Relaxed structures: NbZn2Al

In NbZn2Al, every Al atom was replaced by Ge, In, Sn or Tl. Each began in the structure of NbZn2Al, and the atoms and the lattice relaxed within its symmetry.

NbZn2Al (P4/mmm), relaxed in LDA (Quantum ESPRESSO):
{"group": "P4/mmm", "cell": {"a": 3.835, "c": 3.898}, "sites": [["Al", "1c", 0.5, 0.5, 0], ["Nb", "1a", 0, 0, 0], ["Zn", "2e", 0, 0.5, 0.5]]}

NbZn2Al (P4/mmm), relaxed in MS-B86bl (VASP):
{"group": "P4/mmm", "cell": {"a": 3.889, "c": 3.991}, "sites": [["Al", "1c", 0.5, 0.5, 0], ["Nb", "1a", 0, 0, 0], ["Zn", "2e", 0, 0.5, 0.5]]}

NbZn2Al (P4/mmm), relaxed in HSE06 (VASP):
{"group": "P4/mmm", "cell": {"a": 3.897, "c": 3.994}, "sites": [["Al", "1c", 0.5, 0.5, 0], ["Nb", "1a", 0, 0, 0], ["Zn", "2e", 0, 0.5, 0.5]]}

NbZn2Al (P4/mmm), relaxed in optB88-vdW (SIESTA):
{"group": "P4/mmm", "cell": {"a": 3.907, "c": 3.988}, "sites": [["Al", "1c", 0.5, 0.5, 0], ["Nb", "1a", 0, 0, 0], ["Zn", "2e", 0, 0.5, 0.5]]}

NbZn2Ge (P4/mmm), relaxed in MS-B86bl (VASP):
{"group": "P4/mmm", "cell": {"a": 3.842, "c": 4.129}, "sites": [["Ge", "1c", 0.5, 0.5, 0], ["Nb", "1a", 0, 0, 0], ["Zn", "2e", 0, 0.5, 0.5]]}

NbZn2Ge (P4/mmm), relaxed in optB88-vdW (SIESTA):
{"group": "P4/mmm", "cell": {"a": 3.857, "c": 4.196}, "sites": [["Ge", "1c", 0.5, 0.5, 0], ["Nb", "1a", 0, 0, 0], ["Zn", "2e", 0, 0.5, 0.5]]}

NbZn2In (P4/mmm), relaxed in MS-B86bl (VASP):
{"group": "P4/mmm", "cell": {"a": 4.083, "c": 4.028}, "sites": [["In", "1c", 0.5, 0.5, 0], ["Nb", "1a", 0, 0, 0], ["Zn", "2e", 0, 0.5, 0.5]]}

NbZn2In (P4/mmm), relaxed in optB88-vdW (SIESTA):
{"group": "P4/mmm", "cell": {"a": 4.089, "c": 4.061}, "sites": [["In", "1c", 0.5, 0.5, 0], ["Nb", "1a", 0, 0, 0], ["Zn", "2e", 0, 0.5, 0.5]]}

NbZn2Sn (P4/mmm), relaxed in MS-B86bl (VASP):
{"group": "P4/mmm", "cell": {"a": 4.098, "c": 4.044}, "sites": [["Nb", "1a", 0, 0, 0], ["Sn", "1c", 0.5, 0.5, 0], ["Zn", "2e", 0, 0.5, 0.5]]}

NbZn2Sn (P4/mmm), relaxed in optB88-vdW (SIESTA):
{"group": "P4/mmm", "cell": {"a": 4.115, "c": 4.091}, "sites": [["Nb", "1a", 0, 0, 0], ["Sn", "1c", 0.5, 0.5, 0], ["Zn", "2e", 0, 0.5, 0.5]]}

NbZn2Tl (P4/mmm), relaxed in LDA (Quantum ESPRESSO):
{"group": "P4/mmm", "cell": {"a": 4.056, "c": 3.947}, "sites": [["Nb", "1a", 0, 0, 0], ["Tl", "1c", 0.5, 0.5, 0], ["Zn", "2e", 0, 0.5, 0.5]]}

NbZn2Tl (P4/mmm), relaxed in MS-B86bl (VASP):
{"group": "P4/mmm", "cell": {"a": 4.122, "c": 4.054}, "sites": [["Nb", "1a", 0, 0, 0], ["Tl", "1c", 0.5, 0.5, 0], ["Zn", "2e", 0, 0.5, 0.5]]}

NbZn2Tl (P4/mmm), relaxed in HSE06 (VASP):
{"group": "P4/mmm", "cell": {"a": 4.121, "c": 4.057}, "sites": [["Nb", "1a", 0, 0, 0], ["Tl", "1c", 0.5, 0.5, 0], ["Zn", "2e", 0, 0.5, 0.5]]}

NbZn2Tl (P4/mmm), relaxed in optB88-vdW (SIESTA):
{"group": "P4/mmm", "cell": {"a": 4.137, "c": 4.092}, "sites": [["Nb", "1a", 0, 0, 0], ["Tl", "1c", 0.5, 0.5, 0], ["Zn", "2e", 0, 0.5, 0.5]]}

NbZn2In (P4/mmm), held on the lattice of NbZn2Al, relaxed in PBEsol (VASP):
{"group": "P4/mmm", "cell": {"a": 3.875, "c": 3.947}, "sites": [["In", "1c", 0.5, 0.5, 0], ["Nb", "1a", 0, 0, 0], ["Zn", "2e", 0, 0.5, 0.5]]}

NbZn2In (P4/mmm), held on the lattice of NbZn2Al, relaxed in MS-B86bl (VASP):
{"group": "P4/mmm", "cell": {"a": 3.889, "c": 3.992}, "sites": [["In", "1c", 0.5, 0.5, 0], ["Nb", "1a", 0, 0, 0], ["Zn", "2e", 0, 0.5, 0.5]]}

NbZn2In (P4/mmm), held on the lattice of NbZn2Al, relaxed in optB88-vdW (SIESTA):
{"group": "P4/mmm", "cell": {"a": 3.908, "c": 3.988}, "sites": [["In", "1c", 0.5, 0.5, 0], ["Nb", "1a", 0, 0, 0], ["Zn", "2e", 0, 0.5, 0.5]]}
